Relaxed structures: Cu2CdGeSTe3

Films of Cu2CdGeSTe3 with (010) faces were cut to different thicknesses. Each has the bulk's composition, and bare surfaces. Indices refer to the conventional cell of the ordered crystal (Cm). The in-plane lattice was held at the bulk's, and all atoms relaxed.

Cu2CdGeSTe3 (Cm), relaxed in r2SCAN+D3(BJ):
{"group": "Cm", "cell": {"a": 8.435, "b": 8.468, "c": 7.081, "beta": 125.54}, "sites": [["Cd", "2a", 0.4701, 0, 0.4588], ["Cu", "4b", 0.4992, 0.2758, 0.0015], ["Ge", "2a", 0.0063, 0, 0.4679], ["S", "2a", 0.095, 0, 0.2161], ["Te", "2a", 0.1242, 0.5, 0.1938], ["Te", "4b", 0.1298, 0.2376, 0.7536]]}

The (010) surface of Cu2CdGeSTe3 (Cm), 4.2 Å film, relaxed in HSE06:
8
Lattice="7.271 -0.0032 0 -2.162 6.8011 0 0 0 17.044" pbc="T T F"
Te 2.763 1.491 6.412
Cu 1.898 3.667 7.279
Ge 3.768 0.287 8.522
Cd 0.762 1.292 8.522
S 0.624 5.009 8.522
Te 3.972 6.162 8.522
Cu 1.898 3.667 9.765
Te 2.763 1.491 10.632

The (010) surface of Cu2CdGeSTe3 (Cm), 4.2 Å film, relaxed in PBEsol:
8
Lattice="7.1873 -0.0089 0 -2.1425 6.7386 0 0 0 17.044" pbc="T T F"
Te 2.748 1.506 6.396
Cu 1.845 3.601 7.316
Ge 3.738 0.296 8.522
Cd 0.75 1.319 8.522
S 0.59 4.938 8.522
Te 3.954 6.066 8.522
Cu 1.845 3.601 9.728
Te 2.748 1.506 10.648

The (010) surface of Cu2CdGeSTe3 (Cm), 4.2 Å film, relaxed in r2SCAN:
8
Lattice="7.2449 -0.0033 0 -2.1543 6.7931 0 0 0 17.044" pbc="T T F"
Te 2.785 1.505 6.39
Cu 1.856 3.609 7.309
Ge 3.761 0.285 8.522
Cd 0.734 1.377 8.522
S 0.615 4.976 8.522
Te 3.989 6.17 8.522
Cu 1.856 3.609 9.735
Te 2.785 1.505 10.653

The (010) surface of Cu2CdGeSTe3 (Cm), 8.4 Å film, relaxed in HSE06:
16
Lattice="7.271 -0.0032 0 -2.162 6.8011 0 0 0 21.2662" pbc="T T F"
Te 2.415 0.708 6.346
Cu 2.131 2.888 7.425
Te 6.287 0.467 8.121
Ge 3.712 -0.001 8.408
S 1.562 4.477 8.798
Cd -0.6 3.076 8.941
Cu 0.033 0.242 10.527
Te 2.516 1.008 10.51
Cu 2.587 3.641 10.74
Te 5.071 4.407 10.757
Cd 1.954 6.475 12.325
S 6.279 1.075 12.468
Ge -1.004 3.401 12.859
Te 1.571 3.869 13.145
Cu 4.685 6.287 13.841
Te 4.97 4.107 14.92

The (010) surface of Cu2CdGeSTe3 (Cm), 8.4 Å film, relaxed in PBEsol:
16
Lattice="7.1873 -0.0089 0 -2.1425 6.7386 0 0 0 21.2662" pbc="T T F"
Te 2.202 0.727 6.544
Cu 2.032 2.812 7.767
Te 6.339 0.407 7.972
Ge 3.731 0.032 8.508
Cd -0.562 2.918 9.027
S 1.515 4.445 9.034
Cu 0.082 0.314 10.385
Te 2.498 1.074 10.605
Te 5.021 4.439 10.661
Cu 2.604 3.679 10.881
S 6.18 1.071 12.232
Cd 1.961 6.283 12.239
Ge -0.934 3.406 12.758
Te 1.675 3.78 13.294
Cu 4.554 6.177 13.499
Te 4.725 4.092 14.722

The (010) surface of Cu2CdGeSTe3 (Cm), 8.4 Å film, relaxed in r2SCAN:
16
Lattice="7.2449 -0.0033 0 -2.1543 6.7931 0 0 0 21.2662" pbc="T T F"
Te 2.383 0.758 6.399
Cu 2.082 2.867 7.574
Te 6.293 0.431 8.087
Ge 3.706 0.012 8.452
Cd -0.577 3.014 8.95
S 1.552 4.472 8.893
Cu 0.048 0.263 10.477
Te 2.504 1.034 10.564
Te 5.049 4.429 10.703
Cu 2.594 3.658 10.789
Cd 1.968 6.409 12.316
S 6.252 1.074 12.373
Ge -0.994 3.41 12.814
Te 1.593 3.829 13.179
Cu 4.627 6.262 13.692
Te 4.928 4.153 14.867

The (010) surface of Cu2CdGeSTe3 (Cm), 12.7 Å film, relaxed in HSE06:
24
Lattice="7.271 -0.0032 0 -2.162 6.8011 0 0 0 25.4884" pbc="T T F"
Te 2.546 0.666 6.226
Cu 2.184 2.846 7.257
Te 6.284 0.412 8.271
Ge 1.54 6.749 8.356
S 1.511 4.415 8.593
Cd -0.638 3.074 8.906
Cu 2.569 3.464 10.408
Te 2.488 0.891 10.464
Cu -0.037 0.208 10.711
Te 4.984 4.357 10.727
Cd 3.895 0.031 12.744
S 6.336 0.968 12.744
Ge 6.22 3.259 12.744
Te 1.468 3.971 12.744
Cu -0.037 0.208 14.777
Te 4.984 4.357 14.761
Te 2.488 0.891 15.024
Cu 2.569 3.464 15.08
Cd -0.638 3.074 16.583
S 1.511 4.415 16.895
Ge 1.54 6.749 17.133
Te 6.284 0.412 17.218
Cu 2.184 2.846 18.232
Te 2.546 0.666 19.263

The (010) surface of Cu2CdGeSTe3 (Cm), 12.7 Å film, relaxed in PBEsol:
24
Lattice="7.1873 -0.0089 0 -2.1425 6.7386 0 0 0 25.4884" pbc="T T F"
Te 2.379 0.665 6.377
Cu 2.095 2.739 7.558
Te 6.293 0.379 8.289
Ge 1.537 6.718 8.446
S 1.465 4.386 8.732
Cd -0.619 3 9.014
Cu 2.549 3.435 10.44
Te 2.458 0.917 10.558
Cu -0.014 0.237 10.723
Te 4.898 4.364 10.72
Cd 3.929 0.011 12.744
S 6.336 0.894 12.744
Ge 6.141 3.224 12.744
Te 1.498 3.937 12.744
Cu -0.014 0.237 14.765
Te 4.898 4.364 14.769
Te 2.458 0.917 14.93
Cu 2.549 3.435 15.049
Cd -0.619 3 16.474
S 1.465 4.386 16.757
Ge 1.537 6.718 17.042
Te 6.293 0.379 17.199
Cu 2.095 2.739 17.931
Te 2.379 0.665 19.111

The (010) surface of Cu2CdGeSTe3 (Cm), 12.7 Å film, relaxed in r2SCAN:
24
Lattice="7.2449 -0.0033 0 -2.1543 6.7931 0 0 0 25.4884" pbc="T T F"
Te 2.546 0.732 6.257
Cu 2.17 2.826 7.405
Te 6.292 0.393 8.299
Ge 1.539 6.759 8.385
S 1.487 4.418 8.654
Cd -0.644 3.053 8.922
Cu 2.546 3.454 10.419
Te 2.466 0.905 10.502
Cu -0.031 0.194 10.72
Te 4.936 4.358 10.72
Cd 3.919 0.02 12.744
S 6.359 0.914 12.744
Ge 6.185 3.23 12.744
Te 1.472 3.969 12.744
Cu -0.031 0.194 14.768
Te 4.936 4.358 14.768
Te 2.466 0.905 14.986
Cu 2.546 3.454 15.069
Cd -0.644 3.053 16.566
S 1.487 4.418 16.834
Ge 1.539 6.759 17.103
Te 6.292 0.393 17.19
Cu 2.17 2.826 18.083
Te 2.546 0.732 19.231

The (010) surface of Cu2CdGeSTe3 (Cm), 12.7 Å film, relaxed in r2SCAN+D3(BJ):
24
Lattice="7.2009 -0.0055 0 -2.1433 6.7509 0 0 0 25.4884" pbc="T T F"
Te 2.526 0.716 6.276
Cu 2.169 2.809 7.427
Te 6.266 0.378 8.302
Ge 1.53 6.716 8.403
S 1.469 4.389 8.673
Cd -0.657 3.03 8.939
Cu 2.523 3.435 10.433
Te 2.457 0.898 10.518
Cu -0.029 0.203 10.726
Te 4.898 4.339 10.73
Cd 3.905 0.014 12.744
S 6.326 0.907 12.744
Ge 6.139 3.213 12.744
Te 1.459 3.942 12.744
Cu -0.029 0.203 14.763
Te 4.898 4.339 14.759
Te 2.457 0.898 14.971
Cu 2.523 3.435 15.055
Cd -0.657 3.03 16.55
S 1.469 4.389 16.816
Ge 1.53 6.716 17.085
Te 6.266 0.378 17.187
Cu 2.169 2.809 18.062
Te 2.526 0.716 19.213
